Relaxed structures: Hf4C3N

In Hf4C3N, one C atom in 12 was replaced by B, P or Se. All runs used one cell of 32 atoms, in which the atoms and the lattice relaxed.

B substituting for C in Hf4C3N (Pm-3m), 1 in 12, relaxed in r2SCAN (VASP):
{"group": "I4/mmm", "cell": {"a": 9.227, "c": 9.229}, "sites": [["B", "2a", 0, 0, 0], ["C", "2b", 0, 0, 0.5], ["C", "4c", 0, 0.5, 0], ["C", "16n", 0, 0.2506, 0.2508], ["Hf", "4d", 0, 0.5, 0.25], ["Hf", "4e", 0, 0, 0.2526], ["Hf", "8f", 0.25, 0.25, 0.25], ["Hf", "8i", 0, 0.2521, 0], ["Hf", "8j", 0, 0.2502, 0.5], ["N", "8h", 0.249, 0.249, 0.5]]}

B substituting for C in Hf4C3N (Pm-3m), 1 in 12, relaxed in PBEsol (VASP):
{"group": "I4/mmm", "cell": {"a": 9.174, "c": 9.174}, "sites": [["B", "2a", 0, 0, 0], ["C", "2b", 0, 0, 0.5], ["C", "4c", 0, 0.5, 0], ["C", "16n", 0, 0.2505, 0.2506], ["Hf", "4d", 0, 0.5, 0.25], ["Hf", "4e", 0, 0, 0.2532], ["Hf", "8f", 0.25, 0.25, 0.25], ["Hf", "8i", 0, 0.2528, 0], ["Hf", "8j", 0, 0.2502, 0.5], ["N", "8h", 0.2493, 0.2493, 0.5]]}

P substituting for C in Hf4C3N (Pm-3m), 1 in 12, relaxed in r2SCAN (VASP):
{"group": "I4/mmm", "cell": {"a": 9.291, "c": 9.285}, "sites": [["C", "2a", 0, 0, 0], ["C", "4c", 0, 0.5, 0], ["C", "16n", 0, 0.2508, 0.2491], ["Hf", "4d", 0, 0.5, 0.25], ["Hf", "4e", 0, 0, 0.2376], ["Hf", "8f", 0.25, 0.25, 0.25], ["Hf", "8i", 0, 0.2502, 0], ["Hf", "8j", 0, 0.2632, 0.5], ["N", "8h", 0.2489, 0.2489, 0], ["P", "2b", 0, 0, 0.5]]}

P substituting for C in Hf4C3N (Pm-3m), 1 in 12, relaxed in PBEsol (VASP):
{"group": "I4/mmm", "cell": {"a": 9.239, "c": 9.231}, "sites": [["C", "2a", 0, 0, 0], ["C", "4c", 0, 0.5, 0], ["C", "16n", 0, 0.2508, 0.2492], ["Hf", "4d", 0, 0.5, 0.25], ["Hf", "4e", 0, 0, 0.2377], ["Hf", "8f", 0.25, 0.25, 0.25], ["Hf", "8i", 0, 0.2502, 0], ["Hf", "8j", 0, 0.2631, 0.5], ["N", "8h", 0.249, 0.249, 0], ["P", "2b", 0, 0, 0.5]]}

Se substituting for C in Hf4C3N (Pm-3m), 1 in 12, relaxed in r2SCAN (VASP):
{"group": "I4/mmm", "cell": {"a": 9.318, "c": 9.312}, "sites": [["C", "2a", 0, 0, 0], ["C", "4c", 0, 0.5, 0], ["C", "16n", 0, 0.2501, 0.2497], ["Hf", "4d", 0, 0.5, 0.25], ["Hf", "4e", 0, 0, 0.2316], ["Hf", "8f", 0.25, 0.25, 0.25], ["Hf", "8i", 0, 0.2503, 0], ["Hf", "8j", 0, 0.2697, 0.5], ["N", "8h", 0.2499, 0.2499, 0.5], ["Se", "2b", 0, 0, 0.5]]}

Se substituting for C in Hf4C3N (Pm-3m), 1 in 12, relaxed in PBEsol (VASP):
{"group": "I4/mmm", "cell": {"a": 9.265, "c": 9.26}, "sites": [["C", "2a", 0, 0, 0], ["C", "4c", 0, 0.5, 0], ["C", "16n", 0, 0.2501, 0.2498], ["Hf", "4d", 0, 0.5, 0.25], ["Hf", "4e", 0, 0, 0.2322], ["Hf", "8f", 0.25, 0.25, 0.25], ["Hf", "8i", 0, 0.2503, 0], ["Hf", "8j", 0, 0.2691, 0.5], ["N", "8h", 0.25, 0.25, 0.5], ["Se", "2b", 0, 0, 0.5]]}
